Relaxed structures: Pb3S2Se

In Pb3S2Se, one Se atom in 6 was replaced by As, Sb or I. All runs used one cell of 36 atoms, in which the atoms and the lattice relaxed.

Pb3S2Se (C2/c), relaxed in r2SCAN+rVV10:
{"group": "C2/c", "cell": {"a": 7.37, "b": 12.75, "c": 7.386, "beta": 109.82}, "sites": [["Pb", "4c", 0.25, 0.25, 0], ["Pb", "8f", 0.2411, 0.0866, 0.5019], ["S", "4e", 0, 0.0846, 0.75], ["S", "4e", 0, 0.2541, 0.25], ["Se", "4e", 0, 0.4197, 0.75]]}

Pb3S2Se (C2/c), relaxed in HSE06:
{"group": "C2/c", "cell": {"a": 7.388, "b": 12.823, "c": 7.394, "beta": 109.49}, "sites": [["Pb", "4c", 0.25, 0.25, 0], ["Pb", "8f", 0.2417, 0.0866, 0.5028], ["S", "4e", 0, 0.0847, 0.75], ["S", "4e", 0, 0.2537, 0.25], ["Se", "4e", 0, 0.4193, 0.75]]}

As substituting for Se in Pb3S2Se (C2/c), 1 in 6, relaxed in r2SCAN:
36
Lattice="-1.2068 -6.391 -6.9629 -1.2068 6.391 -6.9629 9.8614 0 -6.9986" pbc="T T T"
Pb 8.032 -1.032 -17.37
S 5.579 -1.103 -15.715
Se 1.898 1.027 -15.687
Pb 6.81 -3.19 -13.951
Pb 3.201 -1.09 -13.954
Pb 6.827 1.114 -13.957
Pb 6.882 5.278 -13.963
Pb 3.128 3.188 -13.937
S 8.035 -5.318 -12.229
S 4.345 -3.248 -12.206
Se 0.674 -1.028 -12.192
Se 8.015 -1.028 -12.219
S 4.345 1.064 -12.206
S 0.678 3.129 -12.172
S 8.011 3.129 -12.24
Pb 5.648 -5.282 -10.475
Pb 1.879 -3.19 -10.46
Pb 5.488 -1.09 -10.458
Pb 1.862 1.114 -10.455
Pb 5.562 3.188 -10.475
Pb -1.772 3.15 -10.405
Pb 1.807 5.278 -10.449
S -0.586 -3.169 -8.707
S 6.787 -3.149 -8.736
S 3.11 -1.103 -8.697
As -0.586 1.044 -8.707
Se 6.791 1.027 -8.725
S 3.109 3.242 -8.713
Pb 0.657 -1.032 -7.042
Pb 4.248 1.109 -6.973
Pb 0.599 3.15 -7.008
Pb 0.579 -5.279 -6.948
Se 5.551 -1.024 -5.243
S 1.861 1.073 -5.22
Pb -0.545 1.112 -3.503
S 0.621 -1.065 -1.744

As substituting for Se in Pb3S2Se (C2/c), 1 in 6, relaxed in PBEsol:
36
Lattice="-1.1858 -6.3076 -6.879 -1.1858 6.3076 -6.879 9.754 0 -6.9254" pbc="T T T"
Pb 7.952 -1.029 -17.187
Pb 4.411 1.094 -17.227
S 5.531 -1.076 -15.529
Se 1.891 1.012 -15.506
Pb 6.745 -3.149 -13.794
Pb 3.179 -1.083 -13.786
Pb 6.75 1.092 -13.811
Pb 3.106 3.14 -13.767
Pb 6.82 5.206 -13.795
S 7.951 -5.251 -12.097
S 4.306 -3.207 -12.065
Se 0.675 -1.017 -12.053
Se 7.938 -1.017 -12.077
S 4.306 1.059 -12.065
S 7.937 3.105 -12.088
S 0.676 3.105 -12.043
Pb 5.507 3.14 -10.363
Pb 1.868 -3.149 -10.337
Pb 5.434 -1.083 -10.345
Pb 1.862 1.092 -10.32
Pb -1.74 3.107 -10.281
Pb 1.793 5.206 -10.335
S -0.571 -3.131 -8.603
S 6.714 -3.103 -8.643
S 3.081 -1.076 -8.602
As -0.571 1.028 -8.603
Se 6.722 1.012 -8.625
S 3.084 3.205 -8.608
Pb 0.58 -5.211 -6.873
Pb 0.66 -1.029 -6.944
Pb 4.202 1.094 -6.904
Pb 0.598 3.107 -6.924
Se 5.492 -1.003 -5.186
S 1.848 1.057 -5.154
Pb -0.535 1.097 -3.454
S 0.615 -1.041 -1.724

As substituting for Se in Pb3S2Se (C2/c), 1 in 6, relaxed in r2SCAN+rVV10:
36
Lattice="-1.1982 -6.3535 -6.9231 -1.1982 6.3535 -6.9231 9.806 0 -6.9612" pbc="T T T"
Pb 7.988 -1.03 -17.282
S 5.551 -1.091 -15.624
Se 1.891 1.02 -15.599
Pb 6.774 -3.171 -13.875
Pb 3.185 -1.085 -13.871
Pb 6.785 1.103 -13.889
Pb 3.115 3.167 -13.857
Pb 6.847 5.246 -13.88
S 7.991 -5.287 -12.162
Se 7.972 -1.022 -12.15
S 7.973 3.117 -12.169
S 4.322 -3.23 -12.138
Se 0.672 -1.022 -12.125
S 4.322 1.062 -12.138
S 0.672 3.117 -12.106
Pb 5.618 -5.251 -10.413
Pb 1.87 -3.171 -10.401
Pb 5.459 -1.085 -10.404
Pb 1.859 1.103 -10.386
Pb 5.53 3.167 -10.418
Pb 1.797 5.246 -10.395
Pb -1.755 3.129 -10.349
S -0.581 -3.151 -8.657
S 6.745 -3.127 -8.687
S 3.093 -1.091 -8.651
As -0.581 1.036 -8.657
Se 6.753 1.02 -8.677
S 3.098 3.226 -8.665
Pb 0.656 -1.03 -6.993
Pb 0.594 3.129 -6.965
Pb 0.578 -5.249 -6.914
Pb 4.225 1.103 -6.939
Se 5.52 -1.015 -5.215
S 1.852 1.066 -5.19
Pb -0.541 1.104 -3.477
S 0.617 -1.054 -1.734

As substituting for Se in Pb3S2Se (C2/c), 1 in 6, relaxed in HSE06:
36
Lattice="-1.2303 -6.4 -6.9363 -1.2303 6.4 -6.9363 9.8322 0 -6.9335" pbc="T T T"
S 6.764 1.078 -19.061
Pb 7.96 -1.048 -17.294
S 5.519 -1.105 -15.608
Se 1.844 1.031 -15.603
Pb 6.753 -3.191 -13.877
Pb 3.153 -1.093 -13.882
Pb 6.787 1.121 -13.87
Pb 3.089 3.198 -13.875
Pb 6.824 5.289 -13.886
S 7.98 3.13 -12.167
S 4.3 -3.25 -12.137
Se 0.62 -1.029 -12.134
Se 7.981 -1.029 -12.14
S 4.3 1.063 -12.137
S 0.62 3.13 -12.106
Pb 5.608 -5.288 -10.412
Pb 1.847 -3.191 -10.397
Pb 5.447 -1.093 -10.391
Pb 1.813 1.121 -10.403
Pb -1.802 3.162 -10.39
Pb 5.511 3.198 -10.399
Pb 1.776 5.289 -10.388
S -0.616 -3.162 -8.67
S 3.082 -1.105 -8.666
As -0.616 1.041 -8.67
Se 6.756 1.031 -8.67
S 3.082 3.239 -8.691
S -0.616 5.324 -8.67
S 6.748 -3.161 -8.647
Pb 0.64 -1.048 -6.98
Pb 0.57 3.162 -6.951
Pb 0.545 -5.287 -6.927
Pb 4.223 1.112 -6.925
Se 5.53 -1.029 -5.201
S 1.836 1.078 -5.213
Pb -0.547 1.113 -3.477

Sb substituting for Se in Pb3S2Se (C2/c), 1 in 6, relaxed in r2SCAN:
36
Lattice="-1.2176 -6.4294 -6.9931 -1.2176 6.4294 -6.9931 9.8772 0 -7.0164" pbc="T T T"
Pb 7.975 -1.123 -17.501
S 5.576 -1.138 -15.797
Se 1.897 1.03 -15.746
Pb 6.805 -3.213 -14.019
Pb 3.192 -1.115 -14.03
Pb 6.872 5.325 -14.031
Pb 6.751 1.141 -13.929
S 8.044 -5.35 -12.279
S 4.341 -3.286 -12.251
Se 7.974 -1.002 -12.287
S 4.341 1.069 -12.251
S 7.965 3.12 -12.293
Se 0.708 -1.002 -12.216
S 0.717 3.12 -12.21
Pb 1.931 1.141 -10.574
Pb 5.648 -5.311 -10.533
Pb 1.878 -3.213 -10.484
Pb 9.251 -3.188 -10.525
Pb 5.49 -1.115 -10.473
Pb 5.566 3.235 -10.487
Pb 1.811 5.325 -10.472
S 6.804 -3.149 -8.79
Se 6.785 1.03 -8.757
S -0.597 -3.207 -8.743
S 3.106 -1.138 -8.706
Sb -0.597 1.041 -8.743
S 3.096 3.28 -8.72
Pb 0.565 -5.318 -6.984
Pb 4.334 -3.195 -7.023
Pb 0.707 -1.123 -7.002
Pb 4.252 1.118 -6.977
Pb 0.649 3.241 -6.984
Se 5.559 -1.026 -5.258
S 1.856 1.08 -5.231
Pb -0.543 1.111 -3.51
S 0.62 -1.056 -1.75

Sb substituting for Se in Pb3S2Se (C2/c), 1 in 6, relaxed in PBEsol:
36
Lattice="-1.192 -6.3387 -6.906 -1.192 6.3387 -6.906 9.7768 0 -6.9477" pbc="T T T"
Pb 7.917 -1.117 -17.314
S 5.536 -1.096 -15.605
Se 1.899 1.017 -15.559
Pb 6.752 -3.174 -13.856
Pb 6.821 5.244 -13.863
Pb 3.186 -1.102 -13.848
Pb 6.68 1.113 -13.812
S 7.968 -5.275 -12.152
Se 7.915 -0.99 -12.15
S 7.914 3.092 -12.156
S 4.312 -3.23 -12.11
Se 0.71 -0.99 -12.069
S 4.312 1.065 -12.11
S 0.711 3.092 -12.063
Pb 5.612 -5.241 -10.399
Pb 1.873 -3.174 -10.364
Pb 5.439 -1.102 -10.372
Pb 1.945 1.113 -10.408
Pb 5.51 3.178 -10.377
Pb 1.804 5.244 -10.357
S 6.727 -3.106 -8.69
Se 6.726 1.017 -8.66
S -0.576 -3.161 -8.636
S 3.089 -1.096 -8.615
Sb -0.576 1.022 -8.636
S 3.089 3.233 -8.624
Pb 0.579 -5.244 -6.903
Pb 4.307 -3.161 -6.937
Pb 0.708 -1.117 -6.905
Pb 4.205 1.098 -6.915
Pb 0.634 3.194 -6.89
Se 5.504 -1.005 -5.204
S 1.849 1.064 -5.162
Pb -0.594 -3.145 -3.476
Pb -0.539 1.095 -3.463
S 0.616 -1.035 -1.73

Sb substituting for Se in Pb3S2Se (C2/c), 1 in 6, relaxed in r2SCAN+rVV10:
36
Lattice="-1.2074 -6.3885 -6.9529 -1.2074 6.3885 -6.9529 9.8264 0 -6.9816" pbc="T T T"
Pb 7.944 -1.126 -17.409
S 5.551 -1.111 -15.707
Se 1.893 1.027 -15.658
Pb 6.776 -3.202 -13.936
Pb 3.184 -1.113 -13.942
Pb 6.71 1.124 -13.881
Pb 6.843 5.289 -13.95
S 8.002 -5.311 -12.219
S 4.323 -3.254 -12.184
Se 7.941 -0.99 -12.223
S 4.323 1.073 -12.184
S 7.937 3.105 -12.232
Se 0.706 -0.99 -12.145
S 0.71 3.105 -12.137
Pb 5.629 -5.285 -10.464
Pb 1.937 1.124 -10.488
Pb 1.871 -3.202 -10.433
Pb 5.462 -1.113 -10.426
Pb 5.533 3.207 -10.435
Pb 1.804 5.289 -10.419
S -0.59 -3.178 -8.694
S 6.761 -3.128 -8.74
S 3.096 -1.111 -8.662
Sb -0.59 1.032 -8.694
Se 6.754 1.027 -8.711
S 3.093 3.261 -8.676
Pb 4.321 -3.181 -6.981
Pb 0.703 -1.126 -6.96
Pb 4.226 1.104 -6.952
Pb 0.574 -5.287 -6.944
Pb 0.634 3.219 -6.937
Se 5.531 -1.017 -5.231
S 1.852 1.078 -5.197
Pb -0.606 -3.169 -3.498
Pb -0.546 1.101 -3.491
S 0.618 -1.048 -1.741

Sb substituting for Se in Pb3S2Se (C2/c), 1 in 6, relaxed in HSE06:
36
Lattice="-1.2482 -6.438 -6.9728 -1.2482 6.438 -6.9728 9.8327 0 -6.9451" pbc="T T T"
Pb 7.878 -1.132 -17.421
S 5.487 -1.147 -15.699
Se 1.818 1.032 -15.673
Pb 3.118 -1.117 -13.965
Pb 6.794 5.333 -13.954
Pb 6.729 -3.208 -13.944
Pb 6.686 1.152 -13.834
S 7.977 -5.355 -12.178
S 4.279 -3.287 -12.186
Se 0.628 -1.007 -12.164
Se 7.931 -1.007 -12.209
S 4.279 1.066 -12.186
S 0.649 3.12 -12.161
S 7.91 3.12 -12.211
Pb 5.589 -5.315 -10.47
Pb 1.873 1.152 -10.539
Pb 1.83 -3.208 -10.429
Pb 9.183 -3.187 -10.449
Pb 5.441 -1.117 -10.408
Pb 5.518 3.248 -10.416
Pb 1.765 5.333 -10.419
S -0.637 -3.201 -8.714
S 6.76 -3.16 -8.711
S 3.072 -1.147 -8.674
Sb -0.637 1.031 -8.714
Se 6.741 1.032 -8.7
S 3.048 3.278 -8.689
Pb 0.522 -5.323 -6.959
Pb 4.289 -3.19 -6.984
Pb 0.681 -1.132 -6.952
Pb 0.624 3.251 -6.951
Pb 4.218 1.123 -6.929
Se 5.528 -1.033 -5.213
S 1.83 1.083 -5.221
Pb -0.547 1.115 -3.496
S 0.611 -1.072 -1.741

I substituting for Se in Pb3S2Se (C2/c), 1 in 6, relaxed in r2SCAN:
36
Lattice="-1.2261 -6.4465 -7.009 -1.2261 6.4465 -7.009 9.978 0 -7.0382" pbc="T T T"
Pb 7.946 -1.28 -17.66
S 5.634 -1.093 -15.798
Se 1.915 1.038 -15.772
Pb 6.881 -3.248 -14.064
Pb 3.215 -1.151 -14.068
Pb 6.942 5.363 -14.082
Pb 6.624 1.13 -13.97
S 8.119 -5.359 -12.295
S 4.39 -3.27 -12.283
Se 8.11 -1.003 -12.341
S 4.39 1.086 -12.283
S 0.701 3.157 -12.266
S 8.079 3.157 -12.3
Se 0.67 -1.003 -12.224
Pb 5.675 -5.333 -10.581
Pb 9.225 -3.072 -10.634
Pb 2.156 1.13 -10.596
Pb 1.899 -3.248 -10.502
Pb 5.565 -1.151 -10.497
Pb 5.655 3.259 -10.509
Pb 1.838 5.363 -10.484
S -0.599 -3.191 -8.764
S 6.887 -3.172 -8.814
S 3.146 -1.093 -8.768
I -0.599 1.027 -8.764
Se 6.865 1.038 -8.794
S 3.119 3.275 -8.743
Pb 0.543 -5.339 -7.009
Pb 4.351 -3.188 -7.048
Pb 4.331 1.114 -6.976
Pb 0.834 -1.28 -6.906
Pb 0.781 3.374 -6.923
Se 5.616 -1.05 -5.274
S 1.887 1.088 -5.261
Pb -0.515 1.107 -3.509
S 0.627 -1.074 -1.755

I substituting for Se in Pb3S2Se (C2/c), 1 in 6, relaxed in PBEsol:
36
Lattice="-1.2075 -6.3584 -6.9236 -1.2075 6.3584 -6.9236 9.8568 0 -6.9579" pbc="T T T"
Pb 7.854 -1.252 -17.457
S 5.574 -1.072 -15.609
Se 1.897 1.022 -15.578
Pb 6.801 -3.197 -13.897
Pb 3.178 -1.129 -13.878
Pb 6.863 5.283 -13.904
Pb 6.553 1.117 -13.827
Se 8.015 -0.978 -12.205
S 8.008 3.1 -12.187
S 8.026 -5.293 -12.144
S 4.341 -3.22 -12.136
Se 0.667 -0.978 -12.068
S 4.341 1.071 -12.136
S 0.675 3.1 -12.086
Pb 9.145 -3.038 -10.521
Pb 5.615 -5.258 -10.441
Pb 1.881 -3.197 -10.376
Pb 5.504 -1.129 -10.395
Pb 2.129 1.117 -10.445
Pb 5.573 3.209 -10.381
Pb 1.819 5.283 -10.369
S -0.587 -3.139 -8.657
S 6.785 -3.131 -8.697
S 3.108 -1.072 -8.664
I -0.587 1.003 -8.657
Se 6.786 1.022 -8.695
S 3.105 3.227 -8.652
S -0.587 5.288 -8.657
Pb 4.317 -3.15 -6.968
Pb 0.543 -5.262 -6.936
Pb 4.275 1.101 -6.908
Pb 0.828 -1.252 -6.816
Pb 0.745 3.32 -6.828
Se 5.549 -1.035 -5.213
S 1.864 1.065 -5.205
Pb -0.51 1.096 -3.455

I substituting for Se in Pb3S2Se (C2/c), 1 in 6, relaxed in r2SCAN+rVV10:
36
Lattice="-1.2188 -6.4079 -6.9694 -1.2188 6.4079 -6.9694 9.9157 0 -6.998" pbc="T T T"
Pb 7.894 -1.267 -17.564
S 5.599 -1.086 -15.706
Se 1.901 1.031 -15.679
Pb 6.837 -3.224 -13.985
Pb 3.19 -1.14 -13.978
Pb 6.898 5.326 -13.998
Pb 6.585 1.124 -13.902
Se 8.061 -0.993 -12.276
S 8.047 3.13 -12.252
S 8.07 -5.33 -12.22
S 4.362 -3.251 -12.213
Se 0.664 -0.993 -12.151
S 4.362 1.083 -12.213
S 0.677 3.13 -12.174
Pb 9.189 -3.059 -10.584
Pb 5.643 -5.299 -10.515
Pb 2.139 1.124 -10.525
Pb 1.887 -3.224 -10.441
Pb 5.534 -1.14 -10.449
Pb 5.604 3.237 -10.443
Pb 1.827 5.326 -10.429
S 6.829 -3.152 -8.752
S -0.596 -3.167 -8.714
S 3.125 -1.086 -8.72
I -0.596 1.016 -8.714
Se 6.823 1.031 -8.748
S 3.115 3.256 -8.705
S -0.596 5.334 -8.714
Pb 0.542 -5.306 -6.974
Pb 4.339 -3.171 -7.014
Pb 0.83 -1.267 -6.862
Pb 4.301 1.109 -6.942
Pb 0.754 3.349 -6.873
Se 5.581 -1.041 -5.244
S 1.873 1.078 -5.237
Pb -0.515 1.102 -3.484

I substituting for Se in Pb3S2Se (C2/c), 1 in 6, relaxed in HSE06:
36
Lattice="-1.2478 -6.4354 -7.0104 -1.2478 6.4354 -7.0104 9.9246 0 -6.9994" pbc="T T T"
Pb 7.857 -1.276 -17.621
S 5.564 -1.096 -15.774
Se 1.851 1.039 -15.757
Pb 3.151 -1.147 -14.051
Pb 6.811 -3.24 -14.033
Pb 6.871 5.351 -14.05
Pb 6.557 1.128 -13.938
S 8.051 -5.348 -12.258
S 4.334 -3.264 -12.262
Se 8.039 -1.006 -12.304
S 4.334 1.084 -12.262
S 0.663 3.157 -12.263
S 8.004 3.157 -12.261
Se 0.628 -1.006 -12.219
Pb 5.619 -5.322 -10.56
Pb 9.158 -3.073 -10.598
Pb 2.11 1.128 -10.585
Pb 1.856 -3.24 -10.491
Pb 5.516 -1.147 -10.473
Pb 5.602 3.254 -10.481
Pb 1.796 5.351 -10.474
S -0.629 -3.191 -8.762
S 6.841 -3.166 -8.789
I -0.629 1.027 -8.762
Se 6.816 1.039 -8.766
S 3.103 -1.096 -8.75
S 3.074 3.269 -8.724
Pb 0.518 -5.332 -7.01
Pb 4.313 -3.182 -7.032
Pb 4.296 1.114 -6.953
Pb 0.81 -1.276 -6.903
Pb 0.757 3.362 -6.916
Se 5.581 -1.047 -5.251
S 1.864 1.087 -5.255
Pb -0.527 1.103 -3.504
S 0.619 -1.068 -1.752
